Relaxed structures: Mg2In3GaO8

In Mg2In3GaO8, one In atom in 12 was replaced by Zn or Pb. All runs used one cell of 56 atoms, in which the atoms and the lattice relaxed.

Mg2In3GaO8 (R-3m), relaxed in CAM-B3LYP:
{"group": "R-3m", "cell": {"a": 6.243, "c": 15.082}, "sites": [["Ga", "3b", 0, 0, 0.5], ["In", "9e", 0, 0.5, 0], ["Mg", "6c", 0, 0, 0.127], ["O", "6c", 0, 0, 0.2569], ["O", "18h", 0.0282, 0.5141, 0.2465]]}

Mg2In3GaO8 (R-3m), relaxed in HSE06:
{"group": "R-3m", "cell": {"a": 6.246, "c": 15.094}, "sites": [["Ga", "3b", 0, 0, 0.5], ["In", "9e", 0, 0.5, 0], ["Mg", "6c", 0, 0, 0.1268], ["O", "6c", 0, 0, 0.2569], ["O", "18h", 0.0281, 0.5141, 0.2465]]}

Zn substituting for In in Mg2In3GaO8 (R-3m), 1 in 12, spin-polarized, relaxed in r2SCAN:
{"group": "C2/m", "cell": {"a": 12.337, "b": 12.499, "c": 8.758, "beta": 90.35}, "sites": [["Ga", "4g", 0, 0.2503, 0], ["Ga", "4i", 0.2459, 0.5, 0.5028], ["In", "2c", 0, 0, 0.5], ["In", "4e", 0.25, 0.25, 0], ["In", "8j", 0.1222, 0.3756, 0.2542], ["In", "8j", 0.1246, 0.125, 0.2496], ["Mg", "4i", 0.1228, 0.5, 0.8711], ["Mg", "4i", 0.125, 0, 0.8723], ["Mg", "8j", 0.1267, 0.2508, 0.6264], ["O", "4i", 0.0034, 0.5, 0.2681], ["O", "4i", 0.0058, 0, 0.2562], ["O", "4i", 0.2449, 0.5, 0.2691], ["O", "4i", 0.2463, 0, 0.2659], ["O", "8j", 0.0023, 0.2496, 0.2319], ["O", "8j", 0.1171, 0.3657, 0.0044], ["O", "8j", 0.118, 0.1355, 0.0023], ["O", "8j", 0.1287, 0.3876, 0.5003], ["O", "8j", 0.1332, 0.1149, 0.497], ["O", "8j", 0.2424, 0.2509, 0.2447], ["Zn", "2d", 0, 0.5, 0.5]]}

Zn substituting for In in Mg2In3GaO8 (R-3m), 1 in 12, spin-polarized, relaxed in PBEsol:
{"group": "C2/m", "cell": {"a": 12.349, "b": 12.508, "c": 8.77, "beta": 90.31}, "sites": [["Ga", "4g", 0, 0.2502, 0], ["Ga", "4i", 0.2459, 0.5, 0.5026], ["In", "2c", 0, 0, 0.5], ["In", "4e", 0.25, 0.25, 0], ["In", "8j", 0.122, 0.3757, 0.2542], ["In", "8j", 0.1246, 0.125, 0.2496], ["Mg", "4i", 0.1227, 0.5, 0.8713], ["Mg", "4i", 0.1252, 0, 0.8724], ["Mg", "8j", 0.1266, 0.2509, 0.6261], ["O", "4i", 0.0034, 0.5, 0.2679], ["O", "4i", 0.0058, 0, 0.2563], ["O", "4i", 0.245, 0.5, 0.2691], ["O", "4i", 0.2464, 0, 0.2658], ["O", "8j", 0.0022, 0.2495, 0.232], ["O", "8j", 0.1171, 0.3656, 0.0043], ["O", "8j", 0.1181, 0.1354, 0.0023], ["O", "8j", 0.1284, 0.3878, 0.5002], ["O", "8j", 0.1333, 0.1149, 0.497], ["O", "8j", 0.2424, 0.251, 0.2448], ["Zn", "2d", 0, 0.5, 0.5]]}

Zn substituting for In in Mg2In3GaO8 (R-3m), 1 in 12, spin-polarized, relaxed in CAM-B3LYP:
{"group": "C2/m", "cell": {"a": 12.275, "b": 12.459, "c": 8.79, "beta": 90.42}, "sites": [["Ga", "4g", 0, 0.2494, 0], ["Ga", "4i", 0.247, 0.5, 0.5012], ["In", "2c", 0, 0, 0.5], ["In", "4e", 0.25, 0.25, 0], ["In", "8j", 0.1207, 0.3765, 0.251], ["In", "8j", 0.1254, 0.125, 0.2498], ["Mg", "4i", 0.1219, 0.5, 0.872], ["Mg", "4i", 0.1242, 0, 0.8716], ["Mg", "8j", 0.1262, 0.2504, 0.6284], ["O", "4i", 0.005, 0.5, 0.2595], ["O", "4i", 0.0064, 0, 0.2582], ["O", "4i", 0.2451, 0.5, 0.2709], ["O", "4i", 0.247, 0, 0.2682], ["O", "8j", 0.0026, 0.2486, 0.2317], ["O", "8j", 0.1178, 0.3641, 0.0034], ["O", "8j", 0.1185, 0.1347, 0.0036], ["O", "8j", 0.1243, 0.3897, 0.4992], ["O", "8j", 0.1339, 0.1153, 0.4963], ["O", "8j", 0.2419, 0.2517, 0.2451], ["Zn", "2d", 0, 0.5, 0.5]]}

Zn substituting for In in Mg2In3GaO8 (R-3m), 1 in 12, spin-polarized, relaxed in HSE06:
{"group": "C2/m", "cell": {"a": 12.357, "b": 12.498, "c": 8.719, "beta": 90.41}, "sites": [["Ga", "4g", 0, 0.2512, 0], ["Ga", "4i", 0.2459, 0.5, 0.5036], ["In", "2c", 0, 0, 0.5], ["In", "4e", 0.25, 0.25, 0], ["In", "8j", 0.1238, 0.3747, 0.2557], ["In", "8j", 0.1241, 0.125, 0.2498], ["Mg", "4i", 0.1241, 0.5, 0.8707], ["Mg", "4i", 0.1249, 0, 0.8725], ["Mg", "8j", 0.1267, 0.2509, 0.6259], ["O", "4i", 0.0032, 0.5, 0.2727], ["O", "4i", 0.0062, 0, 0.2554], ["O", "4i", 0.2441, 0.5, 0.2679], ["O", "4i", 0.2453, 0, 0.2647], ["O", "8j", 0.003, 0.2505, 0.2323], ["O", "8j", 0.1171, 0.3664, 0.0056], ["O", "8j", 0.1182, 0.1363, 0.0022], ["O", "8j", 0.1293, 0.3876, 0.5004], ["O", "8j", 0.1325, 0.1146, 0.4967], ["O", "8j", 0.2425, 0.2501, 0.2445], ["Zn", "2d", 0, 0.5, 0.5]]}

Pb substituting for In in Mg2In3GaO8 (R-3m), 1 in 12, spin-polarized, relaxed in r2SCAN:
{"group": "C2/m", "cell": {"a": 12.47, "b": 12.536, "c": 8.832, "beta": 90.84}, "sites": [["Ga", "4g", 0, 0.2498, 0], ["Ga", "4i", 0.2464, 0, 0.502], ["In", "2c", 0, 0, 0.5], ["In", "4e", 0.25, 0.25, 0], ["In", "8j", 0.125, 0.125, 0.25], ["In", "8j", 0.1269, 0.3745, 0.2476], ["Mg", "4i", 0.122, 0, 0.8744], ["Mg", "4i", 0.1248, 0.5, 0.8767], ["Mg", "8j", 0.1275, 0.248, 0.6279], ["O", "4i", 0.0071, 0, 0.2563], ["O", "4i", 0.0097, 0.5, 0.2419], ["O", "4i", 0.2466, 0, 0.2681], ["O", "4i", 0.2481, 0.5, 0.2661], ["O", "8j", 0.0038, 0.2504, 0.2331], ["O", "8j", 0.1173, 0.1355, 0.0034], ["O", "8j", 0.1184, 0.3634, 0.0023], ["O", "8j", 0.1307, 0.114, 0.4969], ["O", "8j", 0.1409, 0.381, 0.4944], ["O", "8j", 0.2436, 0.2493, 0.2419], ["Pb", "2d", 0, 0.5, 0.5]]}

Pb substituting for In in Mg2In3GaO8 (R-3m), 1 in 12, spin-polarized, relaxed in PBEsol:
{"group": "C2/m", "cell": {"a": 12.48, "b": 12.55, "c": 8.841, "beta": 90.8}, "sites": [["Ga", "4g", 0, 0.2497, 0], ["Ga", "4i", 0.2464, 0, 0.5018], ["In", "2c", 0, 0, 0.5], ["In", "4e", 0.25, 0.25, 0], ["In", "8j", 0.125, 0.1249, 0.2499], ["In", "8j", 0.1269, 0.3745, 0.2475], ["Mg", "4i", 0.1222, 0, 0.8745], ["Mg", "4i", 0.1251, 0.5, 0.8766], ["Mg", "8j", 0.1271, 0.2479, 0.6279], ["O", "4i", 0.007, 0, 0.2563], ["O", "4i", 0.0092, 0.5, 0.244], ["O", "4i", 0.2467, 0, 0.2683], ["O", "4i", 0.2479, 0.5, 0.2663], ["O", "8j", 0.0038, 0.2504, 0.233], ["O", "8j", 0.1174, 0.1355, 0.0033], ["O", "8j", 0.1183, 0.3636, 0.0022], ["O", "8j", 0.1309, 0.1142, 0.4969], ["O", "8j", 0.1394, 0.3816, 0.4947], ["O", "8j", 0.2437, 0.2493, 0.2422], ["Pb", "2d", 0, 0.5, 0.5]]}

Pb substituting for In in Mg2In3GaO8 (R-3m), 1 in 12, spin-polarized, relaxed in CAM-B3LYP:
{"group": "C2/m", "cell": {"a": 12.445, "b": 12.51, "c": 8.819, "beta": 90.87}, "sites": [["Ga", "4g", 0, 0.2497, 0], ["Ga", "4i", 0.2465, 0, 0.5021], ["In", "2c", 0, 0, 0.5], ["In", "4e", 0.25, 0.25, 0], ["In", "8j", 0.1251, 0.125, 0.25], ["In", "8j", 0.1268, 0.3746, 0.2477], ["Mg", "4i", 0.1216, 0, 0.874], ["Mg", "4i", 0.1241, 0.5, 0.8765], ["Mg", "8j", 0.1281, 0.2481, 0.6279], ["O", "4i", 0.0075, 0, 0.2567], ["O", "4i", 0.0101, 0.5, 0.2419], ["O", "4i", 0.2461, 0, 0.2678], ["O", "4i", 0.2478, 0.5, 0.2659], ["O", "8j", 0.0042, 0.2503, 0.2331], ["O", "8j", 0.1176, 0.1357, 0.0039], ["O", "8j", 0.1187, 0.3631, 0.0029], ["O", "8j", 0.1304, 0.1138, 0.4964], ["O", "8j", 0.1409, 0.381, 0.4937], ["O", "8j", 0.2433, 0.2494, 0.2414], ["Pb", "2d", 0, 0.5, 0.5]]}

Pb substituting for In in Mg2In3GaO8 (R-3m), 1 in 12, spin-polarized, relaxed in HSE06:
{"group": "C2/m", "cell": {"a": 12.453, "b": 12.52, "c": 8.822, "beta": 90.85}, "sites": [["Ga", "4g", 0, 0.2498, 0], ["Ga", "4i", 0.2465, 0, 0.5019], ["In", "2c", 0, 0, 0.5], ["In", "4e", 0.25, 0.25, 0], ["In", "8j", 0.1251, 0.125, 0.25], ["In", "8j", 0.1268, 0.3745, 0.2477], ["Mg", "4i", 0.1219, 0, 0.8742], ["Mg", "4i", 0.1244, 0.5, 0.8767], ["Mg", "8j", 0.1278, 0.248, 0.6279], ["O", "4i", 0.0075, 0, 0.2566], ["O", "4i", 0.0101, 0.5, 0.2419], ["O", "4i", 0.2462, 0, 0.2678], ["O", "4i", 0.2478, 0.5, 0.2659], ["O", "8j", 0.0041, 0.2503, 0.2331], ["O", "8j", 0.1176, 0.1357, 0.0038], ["O", "8j", 0.1186, 0.3631, 0.0028], ["O", "8j", 0.1304, 0.1138, 0.4964], ["O", "8j", 0.1408, 0.381, 0.4939], ["O", "8j", 0.2432, 0.2494, 0.2415], ["Pb", "2d", 0, 0.5, 0.5]]}
